Relaxed structures: Si4C3Ge

One point defect at a time was put into Si4C3Ge: C vacancy; Ge vacancy; Si interstitial. The perfect cell has 64 atoms. Its lattice was held, and the atoms relaxed.

Si4C3Ge (P-43m), relaxed in PBE:
{"group": "P-43m", "cell": {"a": 4.687}, "sites": [["C", "3d", 0, 0, 0.5], ["Ge", "1b", 0.5, 0.5, 0.5], ["Si", "4e", 0.2273, 0.2273, 0.2273]]}

A neutral C vacancy in Si4C3Ge (P-43m), 64-atom cell, relaxed in PBE:
{"group": "P-42m", "cell": {"a": 9.374, "c": 9.374}, "sites": [["C", "1b", 0.5, 0.5, 0.5], ["C", "1c", 0, 0, 0.5], ["C", "1d", 0.5, 0.5, 0], ["C", "2e", 0, 0.5, 0], ["C", "2f", 0, 0.5, 0.5], ["C", "8o", 0.0028, 0.2551, 0.2609], ["C", "8o", 0.2498, 0.4984, 0.2449], ["Ge", "4n", 0.23, 0.23, 0.9937], ["Ge", "4n", 0.2556, 0.2556, 0.5046], ["Si", "4n", 0.0997, 0.0997, 0.8331], ["Si", "4n", 0.1177, 0.1177, 0.3718], ["Si", "4n", 0.38, 0.38, 0.867], ["Si", "4n", 0.3872, 0.3872, 0.3598], ["Si", "8o", 0.1129, 0.383, 0.135], ["Si", "8o", 0.1134, 0.3906, 0.6354]]}

A neutral C vacancy in Si4C3Ge (P-43m), 64-atom cell, relaxed in r2SCAN:
{"group": "P-42m", "cell": {"a": 9.322, "c": 9.322}, "sites": [["C", "1b", 0.5, 0.5, 0.5], ["C", "1c", 0, 0, 0.5], ["C", "1d", 0.5, 0.5, 0], ["C", "2e", 0, 0.5, 0], ["C", "2f", 0, 0.5, 0.5], ["C", "8o", 0.0026, 0.2554, 0.261], ["C", "8o", 0.2498, 0.4984, 0.245], ["Ge", "4n", 0.2301, 0.2301, 0.9937], ["Ge", "4n", 0.2552, 0.2552, 0.5043], ["Si", "4n", 0.1008, 0.1008, 0.8328], ["Si", "4n", 0.1181, 0.1181, 0.3718], ["Si", "4n", 0.3794, 0.3794, 0.8673], ["Si", "4n", 0.3866, 0.3866, 0.3604], ["Si", "8o", 0.1134, 0.3826, 0.1345], ["Si", "8o", 0.1139, 0.3901, 0.6347]]}

A neutral Ge vacancy in Si4C3Ge (P-43m), 64-atom cell, relaxed in PBE:
{"group": "P-43m", "cell": {"a": 9.374}, "sites": [["C", "12i", 0.0021, 0.2447, 0.7553], ["C", "12i", 0.2496, 0.2496, 0.5002], ["Ge", "1b", 0.5, 0.5, 0.5], ["Ge", "3c", 0, 0.5, 0.5], ["Ge", "3d", 0, 0, 0.5], ["Si", "4e", 0.1312, 0.1312, 0.1312], ["Si", "4e", 0.3631, 0.3631, 0.6369], ["Si", "12i", 0.1368, 0.1368, 0.6369], ["Si", "12i", 0.1388, 0.3612, 0.3612]]}

A neutral Si interstitial in Si4C3Ge (P-43m), 64-atom cell, relaxed in PBE:
65
Lattice="0 0 -9.3735 0 -9.3735 0 -9.3735 0 0" pbc="T T T"
Si -8.187 -8.149 -8.637
Si -1.284 -1.245 -8.637
Si -3.662 -8.373 -8.414
Si -1.059 -5.77 -8.414
Si -8.357 -3.649 -8.403
Si -5.784 -1.076 -8.403
Si -5.792 -5.803 -8.321
Si -3.629 -3.64 -8.321
Si -0.292 -9.141 -7.204
Ge -2.186 -7.247 -7.157
C -4.683 -4.75 -7.081
C -0.027 -4.714 -7.138
Ge -7.146 -2.287 -7.134
C -4.719 -0.032 -7.138
Ge -7.091 -7.09 -7.016
Ge -2.342 -2.341 -7.016
Si -5.751 -8.393 -5.812
Si -3.584 -5.848 -5.814
Si -8.377 -5.738 -5.804
Si -1.039 -3.681 -5.812
Si -5.806 -3.627 -5.826
Si -3.695 -1.056 -5.804
Si -8.141 -1.291 -5.397
C -0.051 -0.008 -5.386
Si -1.337 -8.095 -5.208
C -4.716 -7.058 -4.772
C -7.04 -4.723 -4.762
C -2.374 -4.717 -4.772
C -4.709 -2.392 -4.762
C -2.647 -9.342 -4.599
C -0.09 -6.786 -4.599
C -9.322 -2.607 -4.637
C -6.825 -0.111 -4.637
Si -8.365 -8.391 -3.852
Si -1.041 -1.068 -3.852
Si -5.774 -5.779 -3.713
Si -3.653 -3.659 -3.713
Si -3.804 -8.302 -3.573
Si -1.131 -5.629 -3.573
Si -8.289 -3.763 -3.597
Si -5.669 -1.144 -3.597
Ge -7.091 -7.093 -2.503
Ge -2.339 -2.342 -2.503
C -0.026 -0.033 -2.467
Ge -2.412 -7.02 -2.402
C -4.713 -4.719 -2.414
Ge -7.026 -2.406 -2.379
C -0.024 -4.691 -2.327
C -4.742 -0.035 -2.327
Si -5.794 -8.318 -1.159
Si -1.091 -8.341 -1.216
Si -8.306 -5.762 -1.184
Si -1.114 -3.639 -1.159
Si -8.346 -1.087 -1.19
Si -3.67 -1.127 -1.184
Si -3.672 -5.76 -1.095
Si -5.758 -3.674 -1.095
C -0.017 -6.99 -0.191
C -2.442 -0.042 -0.191
C -0.041 -2.397 -0.147
C -7.035 -0.018 -0.147
C -4.734 -7.056 -0.033
C -7.048 -4.737 -0.039
C -2.376 -4.699 -0.033
C -4.696 -2.384 -0.039

A neutral Si interstitial in Si4C3Ge (P-43m), 64-atom cell, relaxed in r2SCAN:
65
Lattice="0 0 -9.3218 0 -9.3218 0 -9.3218 0 0" pbc="T T T"
Si -8.141 -8.099 -8.576
Si -1.281 -1.24 -8.576
Si -3.637 -8.32 -8.363
Si -1.06 -5.743 -8.363
Si -5.764 -5.774 -8.266
Si -8.305 -3.622 -8.35
Si -3.606 -3.616 -8.266
Si -5.758 -1.075 -8.35
Si -0.278 -9.102 -7.173
Ge -2.177 -7.203 -7.113
C -0.028 -4.688 -7.098
Ge -7.105 -2.276 -7.087
C -4.692 -0.031 -7.098
Ge -7.048 -7.046 -6.98
C -4.657 -4.723 -7.046
Ge -2.334 -2.333 -6.98
Si -5.725 -8.341 -5.783
Si -3.563 -5.818 -5.786
Si -8.327 -5.712 -5.775
Si -1.04 -3.656 -5.783
Si -5.775 -3.605 -5.795
Si -3.668 -1.054 -5.775
Si -8.098 -1.282 -5.37
C -0.046 -0.013 -5.366
Si -1.316 -8.065 -5.2
C -4.689 -7.016 -4.743
C -7.001 -4.697 -4.732
C -2.364 -4.691 -4.743
C -4.683 -2.379 -4.732
C -2.628 -9.285 -4.58
C -0.096 -6.752 -4.58
C -9.27 -2.594 -4.614
C -6.786 -0.111 -4.614
Si -8.317 -8.343 -3.83
Si -1.038 -1.063 -3.83
Si -5.747 -5.752 -3.684
Si -3.628 -3.633 -3.684
Si -3.773 -8.252 -3.553
Si -1.128 -5.607 -3.553
Si -8.242 -3.737 -3.575
Si -5.644 -1.138 -3.575
Ge -7.054 -7.056 -2.49
Ge -2.325 -2.326 -2.49
C -0.026 -0.033 -2.451
Ge -2.399 -6.982 -2.387
C -4.688 -4.692 -2.396
Ge -6.99 -2.39 -2.368
C -0.025 -4.667 -2.317
C -4.714 -0.034 -2.317
Si -5.766 -8.269 -1.159
Si -1.09 -8.29 -1.212
Si -8.258 -5.736 -1.182
Si -1.111 -3.614 -1.159
Si -8.296 -1.085 -1.185
Si -3.645 -1.122 -1.182
Si -3.646 -5.735 -1.093
Si -5.735 -3.645 -1.094
C -0.016 -6.949 -0.188
C -2.432 -0.043 -0.188
C -0.043 -2.386 -0.145
C -6.995 -0.015 -0.145
C -4.708 -7.015 -0.033
C -7.009 -4.709 -0.039
C -2.366 -4.672 -0.033
C -4.672 -2.372 -0.039
